Relaxed structures from a DFT study of interstitial Li in Sc2O3 (Ia-3)

They can include metastable forms and reference structures, such as a clean host or a free molecule. Learned potentials proposed many of the starting structures, and made any amorphous part.

A periodic cell (LiO96Sc64, charge +1), relaxed in r2SCAN:
161
Lattice="-9.8336 -9.8336 0 -9.8336 0 -9.8336 0 -9.8336 -9.8336" pbc="T T T"
O -11.235 -11.135 -18.716
O -13.817 -13.365 -18.379
O -16.047 -15.692 -18.277
Sc -12.652 -14.765 -17.208
Sc -12.051 -9.834 -17.21
Li -9.623 -9.833 -17.21
Sc -14.76 -12.307 -16.861
Sc -9.851 -7.28 -16.834
O -8.548 -8.9 -16.151
O -16.033 -13.815 -16.143
O -10.687 -11.13 -16.089
O -13.465 -10.792 -16.133
O -15.681 -18.275 -16.04
O -13.812 -16.145 -16.04
O -18.275 -16.037 -15.685
O -13.343 -13.458 -15.691
O -11.235 -8.533 -15.703
Sc -12.288 -16.859 -14.753
Sc -12.28 -11.94 -14.751
Sc -14.74 -14.748 -14.746
Sc -17.205 -12.643 -14.748
Sc -14.761 -9.839 -14.739
Sc -7.354 -7.718 -14.748
Sc -9.83 -4.903 -14.734
Sc -9.862 -9.788 -14.636
O -13.352 -18.38 -13.81
O -16.137 -16.037 -13.815
O -11.221 -13.455 -13.819
O -8.446 -11.105 -13.804
O -13.357 -8.548 -13.815
O -10.768 -16.143 -13.46
O -15.686 -13.359 -13.459
O -13.796 -11.241 -13.469
O -8.877 -8.415 -13.454
O -10.774 -6.312 -13.462
O -13.454 -15.687 -13.357
O -18.378 -13.814 -13.353
O -8.543 -13.81 -13.357
O -11.124 -10.777 -13.352
O -6.199 -8.891 -13.354
Sc -14.74 -17.203 -12.642
Sc -9.82 -12.302 -12.635
Sc -16.854 -14.751 -12.292
Sc -11.937 -14.751 -12.292
Sc -12.65 -9.83 -12.286
Sc -7.711 -9.831 -12.276
Sc -2.816 -9.838 -12.299
Sc -11.947 -4.917 -12.292
Sc -9.819 -17.2 -11.949
Sc -14.741 -12.299 -11.942
Sc -4.918 -12.297 -11.942
Sc -9.835 -7.368 -11.934
O -11.124 -18.724 -11.233
O -8.541 -15.693 -11.226
O -13.455 -13.815 -11.228
O -16.032 -10.777 -11.23
O -6.199 -10.769 -11.226
O -11.119 -8.897 -11.234
O -8.543 -5.856 -11.229
O -10.769 -13.358 -11.123
O -18.71 -11.253 -11.131
O -8.889 -11.229 -11.119
O -13.809 -8.442 -11.125
O -3.961 -8.428 -11.116
O -5.851 -6.309 -11.124
O -10.774 -3.521 -11.122
O -11.22 -16.046 -10.765
O -16.137 -13.464 -10.767
O -6.312 -13.46 -10.772
O -13.352 -11.121 -10.776
O -3.523 -11.12 -10.77
O -8.437 -8.544 -10.77
O -11.225 -6.205 -10.774
Sc -7.381 -16.867 -9.833
Sc -14.74 -14.754 -9.838
Sc -9.83 -14.741 -9.836
Sc -12.289 -12.641 -9.831
Sc -17.188 -11.949 -9.835
Sc -7.374 -11.941 -9.828
Sc -14.74 -9.832 -9.844
Sc -9.831 -9.835 -9.831
Sc -4.927 -9.829 -9.845
Sc -12.289 -7.728 -9.834
Sc -2.446 -7.728 -9.834
Sc -7.371 -7.025 -9.836
Sc -9.83 -4.931 -9.85
Sc -12.306 -2.816 -9.839
O -8.437 -13.459 -8.892
O -11.226 -11.121 -8.894
O -16.134 -8.547 -8.9
O -6.308 -8.541 -8.894
O -13.361 -6.211 -8.9
O -3.51 -6.21 -8.894
O -8.443 -3.631 -8.899
O -8.908 -16.135 -8.541
O -13.814 -13.356 -8.544
O -15.682 -11.225 -8.543
O -5.847 -11.223 -8.545
O -3.632 -8.876 -8.451
O -0.853 -8.539 -8.495
O -10.772 -8.44 -8.549
O -8.89 -6.314 -8.549
O -11.131 -4.007 -8.451
O -11.121 -13.81 -8.442
O -8.543 -10.773 -8.438
O -13.461 -8.896 -8.443
O -6.199 -5.851 -8.44
O -8.548 -0.934 -8.434
Sc -9.834 -12.289 -7.722
Sc -14.745 -7.369 -7.734
Sc -4.926 -7.36 -7.723
Sc -9.851 -2.553 -7.75
Sc -7.72 -14.739 -7.378
Sc -16.782 -9.833 -7.375
Sc -11.941 -9.833 -7.375
Sc -7.022 -9.833 -7.375
Sc -7.72 -4.929 -7.373
Sc -2.817 -4.903 -7.377
Sc -9.833 -7.378 -7.028
Sc -4.911 -2.464 -7.016
O -13.46 -10.771 -6.307
O -8.543 -8.895 -6.313
O -11.12 -5.854 -6.31
O -1.296 -5.826 -6.301
O -6.214 -3.974 -6.306
O -8.891 -13.355 -6.202
O -10.772 -11.227 -6.202
O -5.845 -8.444 -6.204
O -3.982 -6.302 -6.205
O -8.908 -3.534 -6.21
O -6.309 -11.126 -5.855
O -11.224 -8.545 -5.856
O -8.436 -6.209 -5.858
O -3.528 -3.624 -5.852
O -6.3 -1.286 -5.849
Sc -12.29 -11.94 -4.917
Sc -9.831 -9.832 -4.919
Sc -7.373 -7.727 -4.921
Sc -2.472 -7.018 -4.912
Sc -9.83 -4.927 -4.914
Sc -4.924 -4.912 -4.912
Sc -7.381 -2.801 -4.918
Sc -4.906 -0.002 -4.906
O -8.439 -11.125 -3.981
O -6.312 -6.207 -3.977
O -1.393 -3.628 -3.977
O -8.889 -8.44 -3.632
O -5.863 -3.516 -3.63
O -3.977 -1.393 -3.626
O -11.119 -10.77 -3.516
O -6.2 -8.899 -3.524
O -3.633 -5.854 -3.522
Sc -9.835 -12.3 -2.817
Sc -4.918 -7.371 -2.808
Sc -7.712 -9.839 -2.474
Sc -7.021 -4.917 -2.458
O -3.633 -3.981 -1.395
O -5.861 -6.318 -1.287
O -8.445 -8.564 -0.946
Sc -9.862 -9.88 -0.116
Sc -4.924 -4.922 -0.004

A periodic cell (LiO96Sc64, charge -1), relaxed in r2SCAN:
161
Lattice="-9.8336 -9.8336 0 -9.8336 0 -9.8336 0 -9.8336 -9.8336" pbc="T T T"
Li -18.587 -18.588 -18.588
O -11.297 -11.168 -18.623
O -13.822 -13.358 -18.382
O -16.033 -15.681 -18.296
Sc -12.638 -14.727 -17.238
Sc -11.938 -9.826 -17.21
Sc -14.748 -12.299 -16.874
Sc -9.904 -7.313 -16.806
O -8.554 -8.873 -16.227
O -16.049 -13.82 -16.143
O -13.462 -10.77 -16.14
O -15.682 -18.296 -16.031
O -13.822 -16.144 -16.048
O -10.759 -11.223 -16.016
O -18.297 -16.032 -15.681
O -13.358 -13.462 -15.692
O -11.23 -8.526 -15.678
Sc -14.752 -14.752 -14.752
Sc -9.85 -14.757 -14.757
Sc -12.297 -11.94 -14.758
Sc -9.834 -9.831 -14.765
Sc -7.37 -7.722 -14.761
Sc -12.3 -16.874 -14.747
Sc -17.239 -12.637 -14.727
Sc -4.88 -9.833 -14.707
O -13.359 -18.382 -13.82
O -16.144 -16.048 -13.821
O -11.235 -13.459 -13.811
O -8.448 -11.125 -13.827
O -13.357 -8.553 -13.815
O -10.771 -16.14 -13.462
O -15.693 -13.357 -13.462
O -13.813 -11.234 -13.459
O -8.895 -8.438 -13.49
O -10.773 -6.319 -13.467
O -13.463 -15.692 -13.357
O -18.382 -13.821 -13.358
O -8.554 -13.816 -13.356
O -11.123 -10.763 -13.364
O -6.212 -8.9 -13.357
Sc -9.843 -12.293 -12.651
Sc -14.728 -17.238 -12.637
Sc -11.941 -14.757 -12.296
Sc -16.875 -14.746 -12.299
Sc -12.651 -9.843 -12.293
Sc -7.739 -9.838 -12.301
Sc -11.93 -4.942 -12.292
Sc -2.761 -9.983 -12.198
Sc -9.827 -17.21 -11.937
Sc -14.758 -12.296 -11.94
Sc -4.942 -12.293 -11.928
Sc -9.836 -7.386 -11.945
O -11.169 -18.623 -11.296
O -8.527 -15.678 -11.229
O -13.46 -13.812 -11.234
O -18.624 -11.296 -11.168
O -16.017 -10.758 -11.223
O -6.258 -10.769 -11.228
O -11.13 -8.915 -11.235
O -8.538 -5.888 -11.231
O -10.699 -3.683 -11.154
O -10.764 -13.363 -11.122
O -8.916 -11.236 -11.129
O -3.988 -8.457 -11.102
O -13.827 -8.448 -11.124
O -5.849 -6.316 -11.126
O -11.224 -16.017 -10.758
O -16.14 -13.462 -10.77
O -6.319 -13.467 -10.772
O -13.364 -11.123 -10.763
O -8.446 -8.558 -10.782
O -11.229 -6.257 -10.769
O -3.684 -11.155 -10.698
Sc -12.198 -2.759 -9.983
Sc -7.314 -16.805 -9.904
Sc -9.832 -14.765 -9.833
Sc -12.294 -12.651 -9.842
Sc -17.211 -11.937 -9.826
Sc -7.387 -11.945 -9.835
Sc -14.766 -9.833 -9.831
Sc -9.841 -9.841 -9.84
Sc -4.949 -9.825 -9.831
Sc -12.302 -7.739 -9.838
Sc -2.455 -7.722 -9.835
Sc -7.372 -7.032 -9.842
Sc -14.708 -4.879 -9.832
Sc -9.832 -4.949 -9.825
Sc -4.924 -4.924 -9.849
O -8.439 -13.49 -8.894
O -11.237 -11.129 -8.915
O -16.229 -8.553 -8.873
O -6.336 -8.539 -8.873
O -13.358 -6.212 -8.901
O -3.525 -6.203 -8.898
O -8.432 -3.629 -8.88
O -8.874 -16.227 -8.553
O -13.817 -13.356 -8.553
O -0.892 -8.48 -8.563
O -10.783 -8.446 -8.557
O -15.679 -11.229 -8.526
O -5.889 -11.231 -8.537
O -8.875 -6.335 -8.54
O -11.104 -3.986 -8.457
O -8.564 -0.891 -8.48
O -11.126 -13.827 -8.448
O -8.559 -10.782 -8.446
O -13.491 -8.895 -8.437
O -3.63 -8.881 -8.43
O -6.203 -5.85 -8.446
Sc -9.839 -12.301 -7.738
Sc -14.762 -7.369 -7.722
Sc -4.923 -7.379 -7.728
Sc -9.836 -2.454 -7.722
Sc -7.724 -14.761 -7.369
Sc -11.947 -9.835 -7.385
Sc -7.033 -9.842 -7.371
Sc -7.729 -4.922 -7.378
Sc -2.827 -4.913 -7.383
Sc -16.807 -9.903 -7.312
Sc -9.842 -7.371 -7.032
Sc -4.91 -2.475 -7.016
O -10.77 -11.228 -6.256
O -13.468 -10.773 -6.318
O -8.54 -8.874 -6.335
O -11.127 -5.849 -6.316
O -1.317 -5.819 -6.291
O -6.211 -3.988 -6.311
O -8.902 -13.357 -6.211
O -5.851 -8.446 -6.202
O -3.99 -6.311 -6.21
O -8.899 -3.524 -6.202
O -11.232 -8.538 -5.888
O -8.447 -6.202 -5.85
O -3.536 -3.634 -5.869
O -6.317 -11.126 -5.849
O -6.292 -1.316 -5.819
Sc -9.833 -14.707 -4.879
Sc -12.293 -11.929 -4.942
Sc -9.826 -9.831 -4.948
Sc -4.924 -9.849 -4.923
Sc -7.379 -7.728 -4.922
Sc -2.476 -7.016 -4.909
Sc -4.919 -4.918 -4.918
Sc -7.385 -2.826 -4.912
O -8.458 -11.103 -3.987
O -6.312 -6.21 -3.989
O -1.432 -3.618 -3.98
O -11.155 -10.698 -3.682
O -8.882 -8.431 -3.629
O -5.87 -3.535 -3.634
O -3.981 -1.432 -3.617
O -6.203 -8.898 -3.524
O -3.635 -5.87 -3.535
Sc -9.984 -12.198 -2.76
Sc -4.913 -7.384 -2.826
Sc -7.723 -9.835 -2.454
Sc -7.016 -4.909 -2.476
O -3.618 -3.98 -1.431
O -5.82 -6.291 -1.316
O -8.481 -8.564 -0.891
Sc -0.297 -0.297 -0.297

A periodic cell (LiO96Sc64, charge -3), relaxed in r2SCAN:
161
Lattice="-9.8336 -9.8336 0 -9.8336 0 -9.8336 0 -9.8336 -9.8336" pbc="T T T"
Li -18.458 -18.569 -18.581
O -11.269 -11.145 -18.619
O -13.835 -13.358 -18.375
O -16.034 -15.664 -18.299
Sc -12.626 -14.724 -17.25
Sc -11.949 -9.828 -17.204
Sc -14.748 -12.302 -16.872
Sc -9.91 -7.312 -16.824
O -8.546 -8.769 -16.28
O -16.052 -13.818 -16.144
O -13.495 -10.765 -16.142
O -15.691 -18.318 -16.024
O -13.843 -16.153 -16.046
O -10.859 -11.243 -16.016
O -18.289 -15.998 -15.683
O -13.363 -13.464 -15.692
O -11.224 -8.528 -15.705
Sc -9.706 -9.942 -14.887
Sc -12.312 -16.875 -14.752
Sc -14.75 -14.753 -14.759
Sc -7.364 -7.703 -14.773
Sc -17.234 -12.639 -14.728
Sc -12.3 -11.943 -14.742
O -13.335 -18.365 -13.802
O -16.143 -16.038 -13.821
O -11.25 -13.48 -13.799
O -13.351 -8.553 -13.819
O -8.426 -11.134 -13.721
O -15.685 -13.346 -13.462
O -13.827 -11.223 -13.454
O -8.863 -8.44 -13.51
O -10.766 -6.314 -13.476
O -10.798 -16.167 -13.45
O -13.465 -15.677 -13.357
O -18.372 -13.827 -13.369
O -8.569 -13.812 -13.377
O -11.121 -10.796 -13.356
O -6.191 -8.886 -13.346
Sc -14.72 -17.234 -12.638
Sc -9.841 -12.291 -12.637
Sc -11.942 -14.756 -12.292
Sc -16.87 -14.744 -12.306
Sc -12.634 -9.848 -12.302
Sc -7.731 -9.828 -12.301
Sc -11.928 -4.941 -12.293
Sc -2.745 -9.986 -12.188
Sc -9.826 -7.394 -11.97
Sc -9.821 -17.202 -11.933
Sc -14.751 -12.286 -11.933
Sc -4.937 -12.296 -11.945
O -11.16 -18.614 -11.293
O -8.531 -15.652 -11.244
O -13.46 -13.811 -11.232
O -18.611 -11.289 -11.207
O -16.009 -10.751 -11.225
O -6.248 -10.763 -11.222
O -11.122 -8.915 -11.24
O -8.53 -5.89 -11.24
O -10.688 -3.683 -11.162
O -10.77 -13.359 -11.113
O -8.919 -11.238 -11.095
O -3.985 -8.45 -11.095
O -13.825 -8.443 -11.127
O -5.843 -6.31 -11.126
O -16.131 -13.46 -10.78
O -6.317 -13.454 -10.773
O -13.359 -11.122 -10.76
O -8.449 -8.551 -10.776
O -11.228 -6.261 -10.783
O -11.22 -16.011 -10.75
O -3.674 -11.151 -10.685
Sc -12.168 -2.747 -9.961
Sc -7.295 -16.778 -9.922
Sc -9.829 -14.758 -9.839
Sc -12.295 -12.648 -9.84
Sc -17.207 -11.921 -9.837
Sc -7.382 -11.939 -9.837
Sc -14.794 -9.817 -9.805
Sc -9.838 -9.836 -9.844
Sc -4.94 -9.827 -9.834
Sc -12.307 -7.734 -9.846
Sc -2.444 -7.719 -9.832
Sc -7.374 -7.026 -9.848
Sc -14.701 -4.873 -9.835
Sc -9.843 -4.924 -9.807
Sc -4.924 -4.918 -9.844
O -8.437 -13.479 -8.897
O -11.233 -11.127 -8.918
O -16.223 -8.522 -8.919
O -6.338 -8.541 -8.877
O -13.365 -6.217 -8.908
O -3.522 -6.199 -8.901
O -8.414 -3.61 -8.888
O -8.87 -16.202 -8.566
O -13.808 -13.357 -8.556
O -0.889 -8.463 -8.58
O -10.783 -8.439 -8.564
O -8.568 -0.806 -8.636
O -15.69 -11.238 -8.506
O -5.888 -11.227 -8.534
O -8.878 -6.337 -8.547
O -6.202 -5.856 -8.457
O -11.118 -4.013 -8.473
O -11.121 -13.822 -8.441
O -8.554 -10.773 -8.439
O -13.49 -8.894 -8.436
O -3.632 -8.874 -8.431
Sc -9.835 -12.296 -7.745
Sc -14.797 -7.397 -7.72
Sc -4.921 -7.371 -7.733
Sc -9.686 -2.331 -7.636
Sc -7.724 -14.755 -7.374
Sc -11.935 -9.833 -7.392
Sc -7.027 -9.841 -7.371
Sc -7.746 -4.927 -7.381
Sc -2.83 -4.911 -7.381
Sc -7.088 -0.241 -7.19
Sc -9.844 -7.373 -7.032
Sc -4.897 -2.469 -7.003
O -10.752 -11.227 -6.259
O -13.418 -10.766 -6.321
O -8.539 -8.886 -6.341
O -11.141 -5.88 -6.314
O -1.319 -5.804 -6.29
O -6.225 -3.987 -6.338
O -8.901 -13.342 -6.217
O -5.847 -8.443 -6.207
O -3.987 -6.312 -6.217
O -8.997 -3.68 -6.23
O -11.228 -8.543 -5.89
O -3.53 -3.633 -5.867
O -6.321 -11.123 -5.847
O -8.447 -6.245 -5.849
O -6.126 -1.345 -5.72
Sc -7.501 -2.736 -5.068
Sc -9.819 -9.832 -4.952
Sc -9.827 -14.704 -4.888
Sc -12.284 -11.924 -4.941
Sc -14.686 -9.813 -4.881
Sc -4.923 -9.845 -4.922
Sc -7.374 -7.734 -4.926
Sc -2.462 -7.029 -4.921
Sc -9.849 -4.952 -4.907
Sc -4.943 -4.892 -4.915
O -8.445 -11.096 -4.004
O -6.314 -6.209 -3.997
O -1.426 -3.615 -3.984
O -11.142 -10.69 -3.685
O -8.881 -8.428 -3.634
O -5.843 -3.536 -3.633
O -3.943 -1.423 -3.604
O -6.197 -8.891 -3.523
O -3.629 -5.87 -3.543
Sc -9.984 -12.192 -2.757
Sc -4.904 -7.374 -2.83
Sc -7.715 -9.827 -2.459
Sc -7.019 -4.867 -2.515
O -3.606 -3.978 -1.426
O -5.811 -6.268 -1.335
O -8.466 -8.54 -0.92
Sc -0.268 -0.278 -0.285

A periodic cell (LiO96Sc64, charge -2, atomic moments summing to 0.6 μB), relaxed in r2SCAN:
161
Lattice="-9.8336 -9.8336 0 -9.8336 0 -9.8336 0 -9.8336 -9.8336" pbc="T T T"
Li -18.485 -18.584 -18.58
O -11.274 -11.152 -18.616
O -13.824 -13.365 -18.37
O -16.026 -15.674 -18.292
Sc -12.622 -14.724 -17.237
Sc -11.935 -9.823 -17.201
Sc -14.738 -12.302 -16.868
Sc -9.895 -7.311 -16.813
O -8.545 -8.813 -16.247
O -16.039 -13.819 -16.14
O -13.469 -10.768 -16.133
O -15.681 -18.308 -16.023
O -13.828 -16.147 -16.042
O -10.804 -11.235 -16.009
O -18.28 -16.011 -15.681
O -13.348 -13.46 -15.685
O -11.216 -8.528 -15.682
Sc -14.739 -14.748 -14.751
Sc -9.762 -9.885 -14.821
Sc -14.746 -9.844 -14.75
Sc -7.355 -7.707 -14.762
Sc -12.299 -16.869 -14.747
Sc -19.652 -14.706 -14.717
Sc -17.224 -12.637 -14.725
Sc -12.29 -11.938 -14.742
O -13.339 -18.363 -13.811
O -16.131 -16.039 -13.819
O -11.233 -13.464 -13.8
O -8.427 -11.125 -13.766
O -13.343 -8.551 -13.808
O -10.78 -16.15 -13.45
O -15.675 -13.347 -13.456
O -8.871 -8.438 -13.498
O -10.76 -6.312 -13.465
O -13.453 -15.677 -13.352
O -18.362 -13.83 -13.367
O -8.555 -13.808 -13.363
O -13.81 -11.227 -13.45
O -11.112 -10.774 -13.357
O -6.192 -8.888 -13.344
Sc -14.713 -17.23 -12.633
Sc -9.834 -12.287 -12.64
Sc -16.861 -14.743 -12.301
Sc -11.93 -14.749 -12.29
Sc -12.634 -9.845 -12.291
Sc -7.725 -9.832 -12.297
Sc -11.92 -4.938 -12.289
Sc -2.742 -9.979 -12.191
Sc -9.822 -7.388 -11.953
Sc -9.814 -17.2 -11.931
Sc -14.741 -12.289 -11.93
Sc -4.931 -12.293 -11.939
O -11.153 -18.614 -11.289
O -8.519 -15.659 -11.234
O -13.449 -13.809 -11.228
O -18.608 -11.289 -11.189
O -16.001 -10.752 -11.22
O -6.242 -10.765 -11.224
O -11.119 -8.912 -11.234
O -8.525 -5.886 -11.231
O -10.687 -3.68 -11.152
O -10.758 -13.354 -11.115
O -8.91 -11.233 -11.109
O -13.821 -8.445 -11.12
O -3.978 -8.448 -11.093
O -5.835 -6.308 -11.12
O -11.213 -16.006 -10.751
O -16.124 -13.458 -10.773
O -6.307 -13.458 -10.771
O -13.353 -11.12 -10.755
O -8.438 -8.552 -10.777
O -11.22 -6.255 -10.77
O -3.669 -11.152 -10.692
Sc -12.175 -2.749 -9.964
Sc -7.296 -16.79 -9.908
Sc -9.821 -14.754 -9.836
Sc -14.748 -14.75 -9.84
Sc -12.285 -12.645 -9.838
Sc -17.2 -11.925 -9.833
Sc -7.376 -11.939 -9.834
Sc -14.775 -9.824 -9.81
Sc -9.831 -9.836 -9.84
Sc -4.934 -9.826 -9.83
Sc -12.298 -7.735 -9.839
Sc -2.438 -7.714 -9.83
Sc -7.363 -7.026 -9.841
Sc -14.697 -4.877 -9.827
Sc -9.828 -4.931 -9.811
O -8.428 -13.48 -8.893
O -11.226 -11.124 -8.915
O -16.231 -8.545 -8.882
O -6.327 -8.539 -8.874
O -13.351 -6.213 -8.899
O -3.513 -6.196 -8.896
O -8.41 -3.613 -8.877
O -8.865 -16.206 -8.557
O -13.8 -13.352 -8.55
O -0.88 -8.468 -8.568
O -10.775 -8.438 -8.559
O -8.571 -0.84 -8.579
O -15.679 -11.238 -8.507
O -5.879 -11.23 -8.531
O -8.869 -6.334 -8.541
O -11.093 -3.99 -8.45
O -11.115 -13.821 -8.442
O -8.548 -10.775 -8.441
O -13.485 -8.892 -8.432
O -3.619 -8.876 -8.429
O -6.193 -5.851 -8.447
Sc -9.828 -12.295 -7.741
Sc -14.776 -7.384 -7.713
Sc -4.911 -7.373 -7.726
Sc -9.752 -2.388 -7.679
Sc -7.714 -14.753 -7.368
Sc -11.93 -9.83 -7.387
Sc -7.02 -9.84 -7.368
Sc -7.732 -4.927 -7.374
Sc -2.819 -4.909 -7.379
Sc -16.858 -10.002 -7.233
Sc -9.836 -7.371 -7.028
Sc -4.885 -2.468 -7.002
O -10.75 -11.225 -6.256
O -13.425 -10.765 -6.316
O -8.531 -8.88 -6.335
O -11.125 -5.862 -6.311
O -1.31 -5.813 -6.288
O -6.211 -3.981 -6.326
O -8.892 -13.345 -6.212
O -5.839 -8.443 -6.199
O -3.979 -6.307 -6.206
O -8.952 -3.619 -6.209
O -11.223 -8.536 -5.887
O -3.522 -3.632 -5.862
O -6.306 -11.122 -5.843
O -8.44 -6.226 -5.844
O -6.172 -1.33 -5.747
Sc -7.439 -2.78 -4.993
Sc -12.277 -11.924 -4.937
Sc -14.687 -9.817 -4.872
Sc -9.815 -9.829 -4.946
Sc -7.368 -7.73 -4.918
Sc -2.459 -7.021 -4.908
Sc -9.843 -4.939 -4.91
Sc -4.925 -4.899 -4.912
O -8.44 -11.097 -3.997
O -6.304 -6.205 -3.988
O -1.417 -3.617 -3.98
O -11.137 -10.695 -3.679
O -8.873 -8.428 -3.626
O -5.863 -3.522 -3.642
O -3.95 -1.423 -3.608
O -6.189 -8.893 -3.519
O -3.625 -5.865 -3.535
Sc -9.971 -12.196 -2.756
Sc -4.9 -7.378 -2.825
Sc -7.708 -9.829 -2.455
Sc -7.01 -4.88 -2.494
O -3.606 -3.979 -1.423
O -5.809 -6.277 -1.324
O -8.462 -8.549 -0.905
Sc -0.269 -0.282 -0.285

A periodic cell (LiO96Sc64, atomic moments summing to 0.7 μB), relaxed in r2SCAN:
161
Lattice="-9.8336 -9.8336 0 -9.8336 0 -9.8336 0 -9.8336 -9.8336" pbc="T T T"
O -11.299 -11.171 -18.65
Li -18.549 -18.55 -18.55
O -13.809 -13.355 -18.388
O -16.034 -15.683 -18.301
Sc -12.644 -14.745 -17.222
Sc -11.935 -9.827 -17.206
Sc -14.748 -12.297 -16.868
Sc -9.906 -7.314 -16.805
O -16.046 -13.82 -16.15
O -8.553 -8.872 -16.234
O -13.461 -10.772 -16.142
O -15.683 -18.302 -16.033
O -13.821 -16.151 -16.046
O -10.759 -11.221 -16.028
O -18.302 -16.034 -15.683
O -13.358 -13.465 -15.692
O -11.232 -8.527 -15.683
Sc -14.756 -14.756 -14.755
Sc -12.292 -11.94 -14.757
Sc -9.83 -9.833 -14.766
Sc -7.374 -7.723 -14.767
Sc -12.298 -16.869 -14.747
Sc -17.223 -12.643 -14.745
O -13.355 -18.388 -13.808
O -16.152 -16.046 -13.82
O -11.233 -13.461 -13.809
O -8.444 -11.122 -13.826
O -13.358 -8.551 -13.814
O -10.772 -16.143 -13.461
O -15.692 -13.358 -13.464
O -13.81 -11.233 -13.461
O -8.894 -8.438 -13.491
O -10.775 -6.316 -13.466
O -13.465 -15.693 -13.358
O -18.388 -13.81 -13.354
O -8.551 -13.816 -13.357
O -11.121 -10.762 -13.364
O -6.213 -8.899 -13.362
Sc -14.745 -17.223 -12.643
Sc -9.838 -12.29 -12.649
Sc -11.94 -14.757 -12.292
Sc -16.869 -14.747 -12.297
Sc -2.806 -9.896 -12.26
Sc -12.65 -9.838 -12.29
Sc -7.735 -9.836 -12.299
Sc -11.935 -4.937 -12.291
Sc -9.828 -17.206 -11.935
Sc -14.757 -12.292 -11.939
Sc -4.937 -12.292 -11.934
Sc -9.835 -7.382 -11.948
O -11.172 -18.651 -11.297
O -8.528 -15.683 -11.232
O -13.461 -13.81 -11.233
O -18.651 -11.298 -11.171
O -16.028 -10.759 -11.221
O -6.232 -10.77 -11.227
O -11.128 -8.903 -11.232
O -8.544 -5.871 -11.231
O -10.762 -13.364 -11.121
O -8.904 -11.233 -11.127
O -13.827 -8.443 -11.121
O -3.989 -8.447 -11.112
O -5.856 -6.311 -11.13
O -10.742 -3.603 -11.136
O -11.221 -16.028 -10.759
O -16.143 -13.461 -10.771
O -6.316 -13.466 -10.774
O -13.365 -11.121 -10.762
O -8.445 -8.551 -10.781
O -11.228 -6.232 -10.77
O -3.603 -11.137 -10.741
Sc -7.315 -16.805 -9.906
Sc -12.261 -2.806 -9.895
Sc -9.833 -14.766 -9.83
Sc -12.291 -12.65 -9.837
Sc -17.207 -11.935 -9.827
Sc -7.382 -11.949 -9.834
Sc -14.766 -9.83 -9.832
Sc -9.839 -9.839 -9.839
Sc -4.933 -9.83 -9.83
Sc -12.3 -7.735 -9.835
Sc -2.454 -7.722 -9.831
Sc -7.374 -7.029 -9.839
Sc -9.831 -4.933 -9.83
Sc -4.923 -4.922 -9.844
O -8.438 -13.491 -8.893
O -11.234 -11.127 -8.903
O -16.235 -8.553 -8.871
O -6.323 -8.545 -8.885
O -13.363 -6.213 -8.899
O -3.524 -6.206 -8.898
O -8.436 -3.623 -8.884
O -8.873 -16.234 -8.553
O -13.816 -13.358 -8.551
O -0.88 -8.491 -8.57
O -10.782 -8.445 -8.55
O -15.683 -11.232 -8.527
O -5.87 -11.231 -8.544
O -8.886 -6.323 -8.545
O -8.57 -0.88 -8.491
O -11.122 -13.827 -8.443
O -8.551 -10.782 -8.445
O -13.492 -8.894 -8.437
O -3.623 -8.884 -8.435
O -6.206 -5.852 -8.445
O -11.113 -3.988 -8.446
Sc -9.836 -12.3 -7.734
Sc -14.768 -7.374 -7.723
Sc -4.925 -7.376 -7.728
Sc -9.832 -2.454 -7.722
Sc -7.723 -14.768 -7.374
Sc -11.949 -9.835 -7.381
Sc -7.03 -9.839 -7.373
Sc -7.729 -4.924 -7.376
Sc -2.827 -4.912 -7.384
Sc -16.806 -9.906 -7.313
Sc -9.839 -7.373 -7.029
Sc -4.908 -2.478 -7.018
O -13.467 -10.775 -6.316
O -8.545 -8.886 -6.322
O -11.13 -5.855 -6.311
O -1.315 -5.82 -6.29
O -6.211 -3.986 -6.311
O -8.9 -13.363 -6.212
O -10.77 -11.228 -6.232
O -5.852 -8.446 -6.205
O -3.987 -6.312 -6.21
O -8.899 -3.523 -6.205
O -6.311 -11.13 -5.856
O -11.231 -8.544 -5.87
O -8.446 -6.206 -5.852
O -3.532 -3.634 -5.861
O -6.29 -1.315 -5.82
Sc -12.292 -11.935 -4.936
Sc -9.831 -9.83 -4.933
Sc -4.922 -9.844 -4.922
Sc -7.376 -7.728 -4.924
Sc -2.478 -7.018 -4.907
Sc -9.844 -4.922 -4.921
Sc -4.924 -4.924 -4.924
Sc -0.002 -4.891 -4.892
Sc -7.385 -2.826 -4.912
Sc -4.892 -0.002 -4.89
O -8.447 -11.113 -3.988
O -6.313 -6.211 -3.986
O -1.42 -3.624 -3.979
O -11.137 -10.742 -3.602
O -8.885 -8.436 -3.622
O -5.861 -3.531 -3.633
O -3.979 -1.42 -3.623
O -6.206 -8.898 -3.523
O -3.634 -5.862 -3.531
Sc -9.896 -12.261 -2.806
Sc -4.912 -7.385 -2.826
Sc -7.723 -9.832 -2.454
Sc -7.018 -4.907 -2.477
O -3.624 -3.979 -1.419
O -5.82 -6.29 -1.315
O -8.491 -8.57 -0.879
Sc -0.259 -0.258 -0.258
Sc -4.891 -4.892 -0.001
